Relaxed structures: Hf2CSn

In Hf2CSn, one C atom in 8 was replaced by B, N or S. All runs used one cell of 32 atoms, in which the atoms and the lattice relaxed.

Hf2CSn (P63/mmc), relaxed in r2SCAN (VASP):
{"group": "P6_3/mmc", "cell": {"a": 3.327, "c": 14.418}, "sites": [["C", "2a", 0, 0, 0], ["Hf", "4f", "1/3", "2/3", 0.0844], ["Sn", "2d", "1/3", "2/3", 0.75]]}

Hf2CSn (P63/mmc), relaxed in LDA (VASP):
{"group": "P6_3/mmc", "cell": {"a": 3.28, "c": 14.253}, "sites": [["C", "2a", 0, 0, 0], ["Hf", "4f", "1/3", "2/3", 0.5848], ["Sn", "2c", "1/3", "2/3", 0.25]]}

B substituting for C in Hf2CSn (P63/mmc), 1 in 8, relaxed in r2SCAN (VASP):
{"group": "P-3m1", "cell": {"a": 6.685, "c": 14.416}, "sites": [["B", "1a", 0, 0, 0], ["C", "1b", 0, 0, 0.5], ["C", "3e", 0, 0.5, 0], ["C", "3f", 0, 0.5, 0.5], ["Hf", "2d", "1/3", "2/3", 0.5837], ["Hf", "2d", "1/3", "2/3", 0.9159], ["Hf", "6i", 0.1665, 0.333, 0.416], ["Hf", "6i", 0.1688, 0.3376, 0.0851], ["Sn", "2d", "1/3", "2/3", 0.2512], ["Sn", "6i", 0.1672, 0.3343, 0.7498]]}

B substituting for C in Hf2CSn (P63/mmc), 1 in 8, relaxed in LDA (VASP):
{"group": "P-3m1", "cell": {"a": 6.592, "c": 14.245}, "sites": [["B", "1a", 0, 0, 0], ["C", "1b", 0, 0, 0.5], ["C", "3e", 0, 0.5, 0], ["C", "3f", 0, 0.5, 0.5], ["Hf", "2d", "1/3", "2/3", 0.5842], ["Hf", "2d", "1/3", "2/3", 0.9155], ["Hf", "6i", 0.1665, 0.333, 0.4156], ["Hf", "6i", 0.1691, 0.3381, 0.0856], ["Sn", "2d", "1/3", "2/3", 0.2513], ["Sn", "6i", 0.1671, 0.3341, 0.7499]]}

N substituting for C in Hf2CSn (P63/mmc), 1 in 8, relaxed in r2SCAN (VASP):
{"group": "P-3m1", "cell": {"a": 6.618, "c": 14.46}, "sites": [["C", "1b", 0, 0, 0.5], ["C", "3e", 0, 0.5, 0], ["C", "3f", 0, 0.5, 0.5], ["Hf", "2d", "1/3", "2/3", 0.5851], ["Hf", "2d", "1/3", "2/3", 0.9144], ["Hf", "6i", 0.1667, 0.3333, 0.0848], ["Hf", "6i", 0.1667, 0.3334, 0.4151], ["N", "1a", 0, 0, 0], ["Sn", "2d", "1/3", "2/3", 0.2496], ["Sn", "6i", 0.1664, 0.3329, 0.75]]}

N substituting for C in Hf2CSn (P63/mmc), 1 in 8, relaxed in LDA (VASP):
{"group": "P-3m1", "cell": {"a": 6.526, "c": 14.296}, "sites": [["C", "1b", 0, 0, 0.5], ["C", "3e", 0, 0.5, 0], ["C", "3f", 0, 0.5, 0.5], ["Hf", "2d", "1/3", "2/3", 0.5854], ["Hf", "2d", "1/3", "2/3", 0.914], ["Hf", "6i", 0.1663, 0.3326, 0.0851], ["Hf", "6i", 0.1667, 0.3334, 0.4147], ["N", "1a", 0, 0, 0], ["Sn", "2d", "1/3", "2/3", 0.2495], ["Sn", "6i", 0.1665, 0.333, 0.7499]]}

S substituting for C in Hf2CSn (P63/mmc), 1 in 8, relaxed in r2SCAN (VASP):
{"group": "P-3m1", "cell": {"a": 6.678, "c": 14.55}, "sites": [["C", "1b", 0, 0, 0.5], ["C", "3e", 0, 0.5, 0], ["C", "3f", 0, 0.5, 0.5], ["Hf", "2d", "1/3", "2/3", 0.5839], ["Hf", "2d", "1/3", "2/3", 0.9135], ["Hf", "6i", 0.1664, 0.3328, 0.4164], ["Hf", "6i", 0.178, 0.3559, 0.0903], ["S", "1a", 0, 0, 0], ["Sn", "2d", "1/3", "2/3", 0.2559], ["Sn", "6i", 0.1673, 0.3346, 0.7484]]}

S substituting for C in Hf2CSn (P63/mmc), 1 in 8, relaxed in LDA (VASP):
{"group": "P-3m1", "cell": {"a": 6.585, "c": 14.374}, "sites": [["C", "1b", 0, 0, 0.5], ["C", "3e", 0, 0.5, 0], ["C", "3f", 0, 0.5, 0.5], ["Hf", "2d", "1/3", "2/3", 0.5842], ["Hf", "2d", "1/3", "2/3", 0.9133], ["Hf", "6i", 0.1663, 0.3327, 0.4161], ["Hf", "6i", 0.1774, 0.3548, 0.0906], ["S", "1a", 0, 0, 0], ["Sn", "2d", "1/3", "2/3", 0.2559], ["Sn", "6i", 0.1673, 0.3346, 0.7483]]}
